Relaxed structures: Pt2NiCu2Al7

One point defect at a time was put into Pt2NiCu2Al7: Cu vacancy (next to 5 Al and 3 Ni); Al-on-Cu antisite (next to 5 Al and 3 Ni). The perfect cell has 36 atoms. Its lattice was held, and the atoms relaxed.

Pt2NiCu2Al7 (Cm), relaxed in r2SCAN:
{"group": "Cm", "cell": {"a": 7.055, "b": 4.073, "c": 13.593, "beta": 99.96}, "sites": [["Al", "2a", 0.057, 0.5, 0.6716], ["Al", "2a", 0.0653, 0, 0.1947], ["Al", "2a", 0.1896, 0.5, 0.0709], ["Al", "2a", 0.3105, 0, 0.9312], ["Al", "2a", 0.3185, 0.5, 0.4538], ["Al", "2a", 0.4365, 0.5, 0.8111], ["Al", "2a", 0.4386, 0, 0.3157], ["Cu", "2a", 0.2529, 0.5, 0.2586], ["Cu", "2a", 0.499, 0, 0.4956], ["Ni", "2a", 0.1841, 0, 0.5512], ["Pt", "2a", 0.0008, 0, 0.0029], ["Pt", "2a", 0.2472, 0, 0.7427]]}

Pt2NiCu2Al7 (Cm), relaxed in PBEsol:
{"group": "Cm", "cell": {"a": 7.038, "b": 4.064, "c": 13.583, "beta": 99.95}, "sites": [["Al", "2a", 0.0564, 0.5, 0.6698], ["Al", "2a", 0.0651, 0, 0.1947], ["Al", "2a", 0.1897, 0.5, 0.0713], ["Al", "2a", 0.3104, 0, 0.9309], ["Al", "2a", 0.3192, 0.5, 0.4559], ["Al", "2a", 0.4365, 0.5, 0.811], ["Al", "2a", 0.4386, 0, 0.3159], ["Cu", "2a", 0.253, 0.5, 0.259], ["Cu", "2a", 0.4987, 0, 0.4947], ["Ni", "2a", 0.1842, 0, 0.5513], ["Pt", "2a", 0.0008, 0, 0.003], ["Pt", "2a", 0.2472, 0, 0.7425]]}

A neutral Cu vacancy (next to 5 Al and 3 Ni) in Pt2NiCu2Al7 (Cm), 36-atom cell, relaxed in r2SCAN:
35
Lattice="0 -7.0553 0 -6.1101 3.5277 0 2.0367 -1.1759 -13.3879" pbc="T T T"
Pt 0.005 -4.685 -13.341
Pt -2.051 -1.19 -13.341
Pt -4.064 2.347 -13.342
Al -2.04 -3.534 -12.414
Al -4.07 0.006 -12.414
Al -0.009 0.005 -12.419
Al 0.012 -4.699 -10.756
Al -2.035 -1.189 -10.756
Al -4.089 2.361 -10.757
Cu -2.039 -3.556 -9.865
Cu -4.05 0.016 -9.865
Cu -0.029 0.017 -9.862
Al -0.003 -2.352 -9.133
Al -4.075 -2.349 -9.133
Al -2.041 1.178 -9.025
Al -2.036 -3.722 -7.16
Al -3.904 0.097 -7.16
Al -0.17 0.098 -7.161
Cu -4.074 -2.352 -6.759
Cu 0 -2.351 -6.759
Ni 0.012 -4.695 -6.032
Ni -2.038 -1.191 -6.032
Ni -4.083 2.357 -6.036
Al -2.035 1.175 -5.075
Al -4.072 -2.355 -4.391
Al 0.004 -2.351 -4.391
Pt -0.103 -4.764 -3.482
Pt -2.036 -1.057 -3.482
Pt -3.963 2.288 -3.484
Al -2.036 -3.431 -2.546
Al -4.157 -0.049 -2.546
Al 0.086 -0.05 -2.547
Al -0.027 -4.722 -0.942
Al -2.034 -1.144 -0.942
Al -4.042 2.334 -0.939

A neutral Cu vacancy (next to 5 Al and 3 Ni) in Pt2NiCu2Al7 (Cm), 36-atom cell, relaxed in PBEsol:
35
Lattice="0 -7.0383 0 -6.0954 3.5192 0 2.0318 -1.1731 -13.3785" pbc="T T T"
Pt 0.004 -4.672 -13.333
Pt -2.047 -1.187 -13.333
Pt -4.053 2.34 -13.333
Al -2.035 -3.525 -12.398
Al -4.061 0.006 -12.398
Al -0.008 0.005 -12.408
Al 0.009 -4.688 -10.748
Al -2.031 -1.183 -10.748
Al -4.076 2.354 -10.749
Cu -2.035 -3.551 -9.853
Cu -4.037 0.019 -9.853
Cu -0.032 0.018 -9.854
Al -4.066 -2.344 -9.135
Al -0.003 -2.345 -9.135
Al -2.035 1.175 -8.985
Al -2.031 -3.708 -7.136
Al -3.9 0.094 -7.136
Al -0.163 0.094 -7.139
Cu -4.063 -2.346 -6.772
Cu 0 -2.346 -6.772
Ni 0.018 -4.682 -6.027
Ni -2.032 -1.194 -6.027
Ni -4.08 2.355 -6.03
Al -2.031 1.173 -5.039
Al -4.062 -2.349 -4.414
Al 0.003 -2.346 -4.414
Pt -0.099 -4.751 -3.485
Pt -2.03 -1.058 -3.485
Pt -3.957 2.285 -3.488
Al -2.031 -3.429 -2.549
Al -4.142 -0.046 -2.549
Al 0.082 -0.048 -2.549
Al -0.028 -4.71 -0.947
Al -2.03 -1.14 -0.947
Al -4.032 2.328 -0.944

A neutral Al-on-Cu antisite (next to 5 Al and 3 Ni) in Pt2NiCu2Al7 (Cm), 36-atom cell, relaxed in r2SCAN:
36
Lattice="0 -7.0553 0 -6.1101 3.5277 0 2.0367 -1.1759 -13.3879" pbc="T T T"
Pt 2.029 -1.172 -13.351
Pt 0.01 -4.706 -13.349
Pt -2.03 -1.183 -13.349
Al -2.038 -3.536 -12.433
Al -4.066 0.005 -12.433
Al -0.007 0.004 -12.431
Al 0.007 -4.697 -10.794
Al -2.039 -1.185 -10.794
Al -4.082 2.357 -10.792
Cu -2.04 -3.522 -9.942
Cu -4.08 0 -9.942
Cu 0 0 -9.943
Al -2.038 1.177 -9.289
Al -0.003 -2.35 -9.187
Al -4.076 -2.35 -9.187
Al -2.04 -3.393 -7.391
Al -4.192 -0.064 -7.391
Al 0.1 -0.058 -7.386
Cu -4.08 -2.35 -6.743
Cu -0.005 -2.347 -6.743
Al -2.052 1.185 -6.677
Ni -0.052 -4.723 -6.019
Ni -2.046 -1.121 -6.019
Ni -4.046 2.336 -6.008
Al -4.065 -2.36 -4.393
Al 0.011 -2.355 -4.393
Al -2.026 1.17 -4.183
Pt 0.029 -4.696 -3.423
Pt -2.029 -1.205 -3.423
Pt -4.083 2.358 -3.413
Al -2.03 -3.534 -2.512
Al -4.065 -0.003 -2.512
Al 0.005 -0.003 -2.515
Al 0.01 -4.705 -0.906
Al -2.03 -1.183 -0.906
Al -4.071 2.35 -0.893

A neutral Al-on-Cu antisite (next to 5 Al and 3 Ni) in Pt2NiCu2Al7 (Cm), 36-atom cell, relaxed in PBEsol:
36
Lattice="0 -7.0383 0 -6.0954 3.5192 0 2.0318 -1.1731 -13.3785" pbc="T T T"
Pt 0.01 -4.694 -13.338
Pt -2.025 -1.181 -13.338
Pt 2.023 -1.168 -13.34
Al -2.033 -3.528 -12.421
Al -4.056 0.006 -12.421
Al -0.008 0.005 -12.419
Al 0.007 -4.685 -10.785
Al -2.034 -1.183 -10.785
Al -4.073 2.351 -10.784
Cu -2.035 -3.513 -9.93
Cu -4.07 0 -9.93
Cu 0.001 -0.001 -9.93
Al -2.033 1.174 -9.28
Al -4.066 -2.344 -9.177
Al -0.003 -2.345 -9.177
Al -2.034 -3.383 -7.369
Al -4.183 -0.066 -7.369
Al 0.103 -0.059 -7.364
Cu -4.069 -2.345 -6.746
Cu -0.004 -2.342 -6.746
Al -2.045 1.181 -6.679
Ni -0.049 -4.712 -6.012
Ni -2.039 -1.121 -6.012
Ni -4.036 2.33 -6.001
Al -4.056 -2.353 -4.409
Al 0.01 -2.349 -4.409
Al -2.023 1.168 -4.194
Pt 0.03 -4.683 -3.426
Pt -2.025 -1.203 -3.426
Pt -4.076 2.353 -3.414
Al -2.026 -3.526 -2.511
Al -4.054 -0.002 -2.511
Al 0.003 -0.002 -2.513
Al 0.009 -4.693 -0.91
Al -2.027 -1.18 -0.91
Al -4.062 2.345 -0.896
